Relaxed structures: GaAl2N3

Hydrostatic pressure was applied to GaAl2N3. The atoms and the lattice relaxed at each pressure.

GaAl2N3 (P3m1), relaxed in WC (GPAW):
{"group": "P3m1", "cell": {"a": 3.143, "c": 7.703}, "sites": [["Al", "1b", "1/3", "2/3", 0.997], ["Al", "1c", "2/3", "1/3", 0.6703], ["Ga", "1a", 0, 0, 0.3325], ["N", "1a", 0, 0, 0.0748], ["N", "1b", "1/3", "2/3", 0.7501], ["N", "1c", "2/3", "1/3", 0.4254]]}

GaAl2N3 (P3m1), at 1.5 GPa, relaxed in r2SCAN (VASP):
{"group": "P3m1", "cell": {"a": 3.113, "c": 7.628}, "sites": [["Al", "1b", "1/3", "2/3", 0.9977], ["Al", "1c", "2/3", "1/3", 0.6694], ["Ga", "1a", 0, 0, 0.3329], ["N", "1a", 0, 0, 0.0765], ["N", "1b", "1/3", "2/3", 0.75], ["N", "1c", "2/3", "1/3", 0.4235]]}

GaAl2N3 (P3m1), at 1.5 GPa, relaxed in PBEsol (VASP):
{"group": "P3m1", "cell": {"a": 3.116, "c": 7.631}, "sites": [["Al", "1b", "1/3", "2/3", 0.998], ["Al", "1c", "2/3", "1/3", 0.6693], ["Ga", "1a", 0, 0, 0.3329], ["N", "1a", 0, 0, 0.0773], ["N", "1b", "1/3", "2/3", 0.7499], ["N", "1c", "2/3", "1/3", 0.4226]]}

GaAl2N3 (P3m1), at 1.5 GPa, relaxed in mBEEF (VASP):
{"group": "P3m1", "cell": {"a": 3.102, "c": 7.615}, "sites": [["Al", "1b", "1/3", "2/3", 0.9975], ["Al", "1c", "2/3", "1/3", 0.6693], ["Ga", "1a", 0, 0, 0.3332], ["N", "1a", 0, 0, 0.0768], ["N", "1b", "1/3", "2/3", 0.7499], ["N", "1c", "2/3", "1/3", 0.4233]]}

GaAl2N3 (P3m1), at 3 GPa, relaxed in r2SCAN (VASP):
{"group": "P3m1", "cell": {"a": 3.106, "c": 7.611}, "sites": [["Al", "1b", "1/3", "2/3", 0.9977], ["Al", "1c", "2/3", "1/3", 0.6695], ["Ga", "1a", 0, 0, 0.3329], ["N", "1a", 0, 0, 0.0765], ["N", "1b", "1/3", "2/3", 0.75], ["N", "1c", "2/3", "1/3", 0.4235]]}

GaAl2N3 (P3m1), at 3 GPa, relaxed in PBEsol (VASP):
{"group": "P3m1", "cell": {"a": 3.109, "c": 7.613}, "sites": [["Al", "1b", "1/3", "2/3", 0.998], ["Al", "1c", "2/3", "1/3", 0.6693], ["Ga", "1a", 0, 0, 0.3329], ["N", "1a", 0, 0, 0.0773], ["N", "1b", "1/3", "2/3", 0.7499], ["N", "1c", "2/3", "1/3", 0.4226]]}

GaAl2N3 (P3m1), at 3 GPa, relaxed in mBEEF (VASP):
{"group": "P3m1", "cell": {"a": 3.096, "c": 7.598}, "sites": [["Al", "1b", "1/3", "2/3", 0.9975], ["Al", "1c", "2/3", "1/3", 0.6694], ["Ga", "1a", 0, 0, 0.3331], ["N", "1a", 0, 0, 0.0768], ["N", "1b", "1/3", "2/3", 0.7499], ["N", "1c", "2/3", "1/3", 0.4233]]}

GaAl2N3 (P3m1), at 4.5 GPa, relaxed in r2SCAN (VASP):
{"group": "P3m1", "cell": {"a": 3.099, "c": 7.594}, "sites": [["Al", "1b", "1/3", "2/3", 0.9977], ["Al", "1c", "2/3", "1/3", 0.6695], ["Ga", "1a", 0, 0, 0.3328], ["N", "1a", 0, 0, 0.0765], ["N", "1b", "1/3", "2/3", 0.75], ["N", "1c", "2/3", "1/3", 0.4235]]}

GaAl2N3 (P3m1), at 4.5 GPa, relaxed in PBEsol (VASP):
{"group": "P3m1", "cell": {"a": 3.101, "c": 7.595}, "sites": [["Al", "1b", "1/3", "2/3", 0.998], ["Al", "1c", "2/3", "1/3", 0.6693], ["Ga", "1a", 0, 0, 0.3328], ["N", "1a", 0, 0, 0.0773], ["N", "1b", "1/3", "2/3", 0.7499], ["N", "1c", "2/3", "1/3", 0.4226]]}

GaAl2N3 (P3m1), at 4.5 GPa, relaxed in WC (GPAW):
{"group": "P3m1", "cell": {"a": 3.121, "c": 7.649}, "sites": [["Al", "1b", "1/3", "2/3", 0.9969], ["Al", "1c", "2/3", "1/3", 0.6704], ["Ga", "1a", 0, 0, 0.3323], ["N", "1a", 0, 0, 0.0746], ["N", "1b", "1/3", "2/3", 0.7501], ["N", "1c", "2/3", "1/3", 0.4256]]}

GaAl2N3 (P3m1), at 4.5 GPa, relaxed in mBEEF (VASP):
{"group": "P3m1", "cell": {"a": 3.09, "c": 7.581}, "sites": [["Al", "1b", "1/3", "2/3", 0.9975], ["Al", "1c", "2/3", "1/3", 0.6694], ["Ga", "1a", 0, 0, 0.3331], ["N", "1a", 0, 0, 0.0768], ["N", "1b", "1/3", "2/3", 0.7499], ["N", "1c", "2/3", "1/3", 0.4233]]}
